Relaxed structures: In3GaN4

One point defect at a time was put into In3GaN4: N vacancy (site 3 of 8); In-on-Ga antisite (site 2 of 2). The perfect cell has 32 atoms. Its lattice was held, and the atoms relaxed.

In3GaN4 (Pm), relaxed in PBE (Quantum ESPRESSO):
{"group": "Pm", "cell": {"a": 6.985, "b": 3.476, "c": 10.448, "beta": 109.44}, "sites": [["Ga", "1a", 0.0054, 0, 0.9948], ["Ga", "1b", 0.1235, 0.5, 0.7586], ["In", "1a", 0.2485, 0, 0.5127], ["In", "1a", 0.4894, 0, 0.9933], ["In", "1a", 0.7579, 0, 0.5019], ["In", "1b", 0.3672, 0.5, 0.2488], ["In", "1b", 0.637, 0.5, 0.7574], ["In", "1b", 0.8764, 0.5, 0.238], ["N", "1a", 0.0673, 0, 0.6494], ["N", "1a", 0.2913, 0, 0.1166], ["N", "1a", 0.5686, 0, 0.6278], ["N", "1a", 0.8187, 0, 0.1036], ["N", "1b", 0.1837, 0.5, 0.3806], ["N", "1b", 0.416, 0.5, 0.8637], ["N", "1b", 0.6892, 0.5, 0.368], ["N", "1b", 0.9601, 0.5, 0.8849]]}

A neutral N vacancy (site 3 of 8) in In3GaN4 (Pm), 32-atom cell, relaxed in PBE (Quantum ESPRESSO):
31
Lattice="0 -6.9524 0 6.9854 0 -0.0056 3.4848 3.4762 9.8492" pbc="T T T"
Ga 0.03 -6.821 0
Ga 0.03 -3.607 0
N 1.679 -3.489 1.043
N 1.679 0.013 1.043
N 5.412 -3.465 1.098
N 5.412 -0.011 1.098
In 1.739 -5.214 2.395
In 5.307 -5.214 2.429
In 1.703 -1.738 2.367
In 5.305 -1.738 2.428
N 3.501 -5.214 3.629
N 3.478 -1.738 3.619
N 7.035 -5.214 3.735
N 7.021 -1.738 3.752
In 3.457 -3.475 4.943
In 3.457 -0.001 4.943
In 6.977 -3.483 5.037
In 6.977 0.007 5.037
N 5.18 -3.524 6.231
N 5.18 0.048 6.231
N 8.757 -3.468 6.368
N 8.757 -0.008 6.368
Ga 8.55 1.738 7.289
In 5.21 -1.738 7.423
Ga 8.755 -1.738 7.46
In 4.932 1.738 7.626
N 7.104 -1.738 8.501
N 7.047 1.738 8.489
N 3.387 -1.738 8.683
In 7.058 -3.477 9.762
In 7.058 0.001 9.762

A neutral In-on-Ga antisite (site 2 of 2) in In3GaN4 (Pm), 32-atom cell, relaxed in PBE (Quantum ESPRESSO):
32
Lattice="0 -6.9524 0 6.9854 0 -0.0056 3.4848 3.4762 9.8492" pbc="T T T"
N 1.628 -3.506 1.067
N 5.358 -3.494 1.135
N 1.628 0.03 1.067
N 5.358 0.017 1.135
In 1.69 -1.738 2.334
In 1.693 -5.214 2.396
In 5.287 -1.738 2.395
In 5.291 -5.214 2.451
N 3.469 -5.214 3.639
N 3.471 -1.738 3.573
N 7.004 -1.738 3.698
N 7.015 -5.214 3.765
In 3.463 -3.449 4.907
In 3.463 -0.027 4.907
In 7.01 -3.449 5.014
In 7.01 -0.027 5.014
N 5.197 -3.474 6.182
N 5.197 -0.003 6.182
N 8.775 -3.358 6.291
N 8.775 -0.119 6.291
In 8.774 1.738 7.447
In 5.178 -1.738 7.461
Ga 8.768 -1.738 7.452
In 5.173 1.738 7.458
N 7.093 -1.738 8.501
N 6.978 1.738 8.611
N 3.368 -1.738 8.715
N 3.473 1.738 8.824
Ga 10.44 -3.455 9.823
In 7.005 -3.448 9.816
In 7.005 -0.029 9.816
Ga 10.44 -0.021 9.823
